Relaxed structures: InP

In InP, a fraction x of the P atoms was replaced by N. Every composition used one cell of 8 atoms with 4 of these sites, and the atoms and the lattice relaxed.

In4P3N (P-43m), relaxed in PBEsol (VASP):
{"group": "P-43m", "cell": {"a": 5.653}, "sites": [["In", "4e", 0.2713, 0.2713, 0.2713], ["N", "1b", 0.5, 0.5, 0.5], ["P", "3d", 0, 0, 0.5]]}

In2PN (P-4m2), relaxed in PBEsol (VASP):
{"group": "P-4m2", "cell": {"a": 3.845, "c": 5.416}, "sites": [["In", "2g", 0, 0.5, 0.2086], ["N", "1a", 0, 0, 0], ["P", "1c", 0.5, 0.5, 0.5]]}

In2PN (P-4m2), relaxed in PBE (Quantum ESPRESSO):
{"group": "P-4m2", "cell": {"a": 3.89, "c": 5.488}, "sites": [["In", "2g", 0, 0.5, 0.2092], ["N", "1a", 0, 0, 0], ["P", "1c", 0.5, 0.5, 0.5]]}

In4PN3 (P-43m), relaxed in PBEsol (VASP):
{"group": "P-43m", "cell": {"a": 5.211}, "sites": [["In", "4e", 0.2692, 0.2692, 0.7308], ["N", "3c", 0, 0.5, 0.5], ["P", "1a", 0, 0, 0]]}

In4PN3 (P-43m), relaxed in PBE (Quantum ESPRESSO):
{"group": "P-43m", "cell": {"a": 5.271}, "sites": [["In", "4e", 0.2691, 0.2691, 0.7309], ["N", "3c", 0, 0.5, 0.5], ["P", "1a", 0, 0, 0]]}
